Relaxed structures: PtNiAl3

In PtNiAl3, every Al atom was replaced by Si, Cu or Ge. Each began in the structure of PtNiAl3, and the atoms and the lattice relaxed within its symmetry.

PtNiAl3 (P3m1), relaxed in PBEsol (VASP):
{"group": "P3m1", "cell": {"a": 4.109, "c": 5.04}, "sites": [["Al", "1a", 0, 0, 0.3629], ["Al", "1b", "1/3", "2/3", 0.9808], ["Al", "1c", "2/3", "1/3", 0.652], ["Ni", "1a", 0, 0, 0.8486], ["Pt", "1c", "2/3", "1/3", 0.1558]]}

PtNiCu3 (P3m1), held on the lattice of PtNiAl3, relaxed in PBEsol (VASP):
{"group": "P3m1", "cell": {"a": 4.109, "c": 5.04}, "sites": [["Cu", "1a", 0, 0, 0.4207], ["Cu", "1b", "1/3", "2/3", 0.863], ["Cu", "1c", "2/3", "1/3", 0.6446], ["Ni", "1a", 0, 0, 0.9282], ["Pt", "1c", "2/3", "1/3", 0.1434]]}
